Relaxed structures: Zr5Tl

The crystal structure of Zr5Tl was changed from Cmmm to P-62m or Amm2. The composition was held, and the atoms and the lattice relaxed within each structure's symmetry.

Zr5Tl (P-62m), relaxed in PBEsol (VASP):
{"group": "P-62m", "cell": {"a": 5.462, "c": 5.171}, "sites": [["Tl", "1a", 0, 0, 0], ["Zr", "2c", "1/3", "2/3", 0], ["Zr", "3g", 0, 0.326, 0.5]]}

Zr5Tl (Amm2), relaxed in PBEsol (VASP):
{"group": "Amm2", "cell": {"a": 5.166, "b": 3.176, "c": 16.305}, "sites": [["Tl", "2b", 0.5, 0, 0.7785], ["Zr", "2a", 0, 0, 0.3263], ["Zr", "2a", 0, 0, 0.6613], ["Zr", "2a", 0, 0, 0.999], ["Zr", "2b", 0.5, 0, 0.1167], ["Zr", "2b", 0.5, 0, 0.4471]]}
